Magnetic moments of Ba2MnAs2O8 (C2/m)

The starting structure is that of Ba2CuP2O8 (C2/m), with Cu replaced by Mn, and P replaced by As.

VASP relaxed the atoms and the lattice in PBE+U, with PBE PAW potentials (O, Mn_pv, As, Ba_sv_GW), a 520 eV cutoff, Gaussian smearing of 0.05 eV, U = 3.9 eV on Mn d and 4×3×3 k-points along the computed cell's own vectors. r2SCAN was run once at that geometry, with no U, from the same starting spins. The spins are collinear and spin–orbit coupling is left out, so no moment has an orbital part. An atom's moment is the part within a sphere round it, so the atoms' moments needn't add up to the cell's. In a test, such moments on V to Ni lay typically 0.2 to 0.4 μB from measured ordered moments. In a test, a search of spin orders like the one below ended with antiparallel spins for three in four known antiferromagnets, and with parallel ones for seven in eight ferromagnets.

Computing times, on virtual CPUs of a shared server
Method | k-points | Work | Runs | Total CPU time
PBE+U (VASP) | 4×3×3 | 1 cell of 26 atoms, relaxed | 7 | 5.2 h
r2SCAN (VASP) | 4×3×3 | 1 cell of 26 atoms, fixed geometry | 1 | 1.7 h
A total includes any relaxation, mostly from another method's geometry, and further runs for band edges, spin states, other properties or references, whose cells and meshes can differ.

The PBE+U formation energy is against the pure elements, each relaxed by the same method but with no U on Mn. It includes the fitted corrections of Wang et al. (2021) that the Materials Project uses: −0.687 eV for each O and −1.668 eV for each Mn. In a test on known compounds, such values lay typically 0.05 eV per atom from measured enthalpies, and over 0.18 in one case of ten. It doesn't show whether the crystal is stable against other compounds.

Property | Method and value
Net spin moment of the 26-atom cell | PBE+U gives 0.00 μB, r2SCAN gives 0.00 μB
Formation energy | PBE+U gives −2.451 eV/atom
Volume | PBE+U gives 18.36 Å³ per atom

In PBE+U the state given has antiparallel spins that cancel, and a gap at the computed k-points. Its spins started with sizes of 5 μB on Mn. The cell was doubled to hold this order. The crystal was first relaxed from a start with parallel spins, and two other patterns of signs were then tried at that geometry. The lower lay 4 meV per atom of Mn below the first state, so it was relaxed in its turn and is the one given. The first had parallel spins, with a net moment of 10.00 μB for this cell. So small a difference leaves the true order open. The relaxation kept the symmetry of the atoms and their starting spins. Any distortions of under 0.02 Å were then averaged out.

The crystal is monoclinic (C2/m). Its 26-atom cell in JSON:
{"lattice_angstrom": [[-6.2848, 2.7744, 0.0419], [-4.3164, -2.7744, -6.8154], [-1.9684, -5.5489, 6.8573]], "species": ["O", "O", "O", "O", "O", "O", "O", "O", "O", "O", "O", "O", "O", "O", "O", "O", "Mn", "Mn", "As", "As", "As", "As", "Ba", "Ba", "Ba", "Ba"], "fractional": [[0.2076, 0.5305, 0.0879], [0.543, 0.7189, 0.1614], [0.7924, 0.4695, 0.9121], [0.457, 0.2811, 0.8386], [0.9761, 0.5705, 0.7028], [0.349, 0.5597, 0.3947], [0.651, 0.4403, 0.6053], [0.0239, 0.4295, 0.2972], [0.7076, 0.0305, 0.5879], [0.043, 0.2189, 0.6614], [0.2924, 0.9695, 0.4121], [0.957, 0.7811, 0.3386], [0.4761, 0.0705, 0.2028], [0.849, 0.0597, 0.8947], [0.151, 0.9403, 0.1053], [0.5239, 0.9295, 0.7972], [0.5, 0.5, 0.0], [0.0, 0.0, 0.5], [0.8592, 0.4253, 0.7169], [0.1408, 0.5747, 0.2831], [0.3592, 0.9253, 0.2169], [0.6408, 0.0747, 0.7831], [0.1497, 0.1943, 0.9777], [0.8503, 0.8057, 0.0223], [0.6497, 0.6943, 0.4777], [0.3503, 0.3057, 0.5223]]}

Spin moments in μB, in the same order of atoms:
PBE+U: 0.01 0.01 0.01 0.01 0.00 0.00 0.00 0.00 −0.01 −0.01 −0.01 −0.01 0.00 0.00 0.00 0.00 4.61 −4.61 0.00 0.00 0.00 0.00 0.00 0.00 0.00 0.00
r2SCAN: 0.02 0.02 0.02 0.02 0.00 0.00 0.00 0.00 −0.02 −0.02 −0.02 −0.02 0.00 0.00 0.00 0.00 4.53 −4.53 0.00 0.00 0.00 0.00 0.00 0.00 0.00 0.00